Relaxed structures: SnS2

In SnS2, one Sn atom in 9 was replaced by B, Sc or Y. All runs used one cell of 27 atoms, in which the atoms and the lattice relaxed.

B substituting for Sn in SnS2 (P-3m1), 1 in 9, spin-polarized, relaxed in r2SCAN+D3(BJ):
27
Lattice="-5.3057 -3.0632 -5.8799 0.1008 -6.4056 5.939 -5.497 3.29 5.939" pbc="T T T"
S -3.486 -2.035 -1.451
S -5.274 -5.172 -1.386
S -7.131 -2.011 -1.438
Sn -5.3 -3.039 0.041
Sn -7.268 0.115 0.007
Sn -3.595 -6.329 0.207
S -1.276 -0.7 1.053
S -9.095 -0.956 1.423
S -5.289 -0.883 1.423
S -7.104 -4.076 1.536
S -3.477 -4.057 1.541
S -5.397 -7.121 1.683
S -1.841 -5.068 4.308
S -5.455 -5.199 4.45
S -3.625 -2.067 4.455
S -7.297 -2.043 4.568
S -5.331 1.217 4.569
S -9.463 -5.427 4.938
Sn -3.428 -6.233 5.784
Sn -1.78 -3.154 5.936
Sn -3.571 -0.051 5.936
B -5.111 2.616 5.936
Sn -5.425 -3.111 5.95
Sn -7.172 0.17 5.984
S -7.201 -4.18 7.442
S -3.591 -4.2 7.377
S -5.4 -1.011 7.429

B substituting for Sn in SnS2 (P-3m1), 1 in 9, spin-polarized, relaxed in rVV10:
27
Lattice="-5.4156 -3.1267 -5.7497 0.1055 -6.5525 5.8125 -5.6218 3.3676 5.8125" pbc="T T T"
S -7.285 -2.061 -1.466
S -3.561 -2.08 -1.473
S -5.385 -5.288 -1.406
Sn -5.416 -3.097 0.048
Sn -7.436 0.122 -0.005
Sn -3.673 -6.474 0.225
S -1.266 -0.702 1.071
S -9.309 -0.965 1.438
S -5.413 -0.887 1.448
S -7.264 -4.163 1.57
S -3.556 -4.145 1.578
S -5.511 -7.303 1.715
S -1.857 -5.193 4.154
S -5.569 -5.307 4.291
S -3.699 -2.105 4.299
S -7.462 -2.07 4.421
S -5.447 1.264 4.431
S -9.697 -5.569 4.798
Sn -3.494 -6.371 5.643
Sn -5.547 -3.173 5.82
Sn -1.816 -3.23 5.809
Sn -3.65 -0.054 5.809
B -5.223 2.671 5.809
Sn -7.325 0.186 5.873
S -7.355 -4.27 7.342
S -3.665 -4.295 7.274
S -5.509 -1.036 7.334

Sc substituting for Sn in SnS2 (P-3m1), 1 in 9, relaxed in r2SCAN+D3(BJ):
{"group": "R-3m", "cell": {"a": 11.042, "c": 17.208}, "sites": [["S", "18h", 0.1084, 0.5542, 0.7504], ["S", "18h", 0.1109, 0.2218, 0.4166], ["S", "18h", 0.111, 0.5555, 0.4185], ["Sc", "3a", 0, 0, 0], ["Sn", "6c", 0, 0, 0.3323], ["Sn", "18f", 0, 0.3321, 0]]}

Sc substituting for Sn in SnS2 (P-3m1), 1 in 9, relaxed in rVV10:
{"group": "R-3m", "cell": {"a": 11.278, "c": 16.989}, "sites": [["S", "18h", 0.1107, 0.5554, 0.7527], ["S", "18h", 0.1109, 0.5554, 0.4213], ["S", "18h", 0.1109, 0.2218, 0.4194], ["Sc", "3a", 0, 0, 0], ["Sn", "6c", 0, 0, 0.3325], ["Sn", "18f", 0, 0.3318, 0]]}

Y substituting for Sn in SnS2 (P-3m1), 1 in 9, relaxed in r2SCAN+D3(BJ):
{"group": "R-3m", "cell": {"a": 11.127, "c": 17.263}, "sites": [["S", "18h", 0.0972, 0.5486, 0.7522], ["S", "18h", 0.1103, 0.2206, 0.4151], ["S", "18h", 0.1106, 0.5553, 0.4186], ["Sn", "6c", 0, 0, 0.3305], ["Sn", "18f", 0, 0.3336, 0], ["Y", "3a", 0, 0, 0]]}

Y substituting for Sn in SnS2 (P-3m1), 1 in 9, relaxed in rVV10:
{"group": "R-3m", "cell": {"a": 11.363, "c": 17.032}, "sites": [["S", "18h", 0.0994, 0.5497, 0.7546], ["S", "18h", 0.11, 0.2201, 0.4178], ["S", "18h", 0.1102, 0.5551, 0.4218], ["Sn", "6c", 0, 0, 0.3299], ["Sn", "18f", 0, 0.3334, 0], ["Y", "3a", 0, 0, 0]]}
